Crystal record: Pb3MgGeTe5 (R3m)

Pb3MgGeTe5 was derived from Pb3CdSnTe5 (R3m; itself made from Pb4SnTe5 by substitution) by replacing Cd by Mg, then replacing Sn by Ge.

The geometry is from r2SCAN (500 eV cutoff) under symmetry constraints. Values from the hybrid HSE06 and PBEsol follow a separate relaxation.

Computing times, on virtual CPUs of a shared AMD EPYC server
Method | k-points | One run
r2SCAN | 8×8×8 | 2.7 min on 2 CPUs
PBEsol | 8×8×8 | 2.9 min on 1 CPU
HSE06 | 8×8×8 | 2.5 min on 16 CPUs
PBEsol0 | 4×4×4 | 82 s on 4 CPUs
One run is the wall time to compute the 10-atom cell from scratch, at fixed geometry with those k-points, plus any analysis of its bands, orbitals and charges, which differs between methods. Semilocal runs correct the energies, forces and stresses of PBEsol0 for a coarse k-mesh, and a single run's time leaves them out.

Spin-orbit coupling is left out of the properties listed below, though the crystal holds Pb and Te.

data_Pb3MgGeTe5
_symmetry_space_group_name_H-M 'R3m'
_symmetry_Int_Tables_number 160
_cell_length_a 4.448
_cell_length_b 4.448
_cell_length_c 55.096
_cell_angle_alpha 90
_cell_angle_beta 90
_cell_angle_gamma 120
loop_
_atom_site_label
_atom_site_fract_x
_atom_site_fract_y
_atom_site_fract_z
Mg1 0 0 0.799
Ge1 0 0 0.0012
Te1 0 0 0.305
Te2 0 0 0.4945
Te3 0 0 0.9
Te4 0 0 0.6971
Te5 0 0 0.103
Pb1 0 0 0.3998
Pb2 0 0 0.198
Pb3 0 0 0.6025

Property | Method and value
Band gap (eV) | r2SCAN gives 0.84, HSE06 gives 0.97, PBEsol gives 0.52
Formation energy (eV/atom) | r2SCAN gives −0.481, HSE06 gives −0.461, PBEsol gives −0.392
Volume per atom (Å³) | r2SCAN gives 31.46, HSE06 gives 31.19, PBEsol gives 30.29
Harmonic-mean electron mass (m_e) | r2SCAN gives 0.164

In r2SCAN the valence edge is mainly Te p. The hybrid PBEsol0 in a DFT program disagrees on the band gap, giving 1.40 eV.

At 0 K, r2SCAN finds it unstable, with imaginary vibration at the zone centre (down to 33i cm⁻¹), though PBEsol finds no imaginary vibration at the zone centre.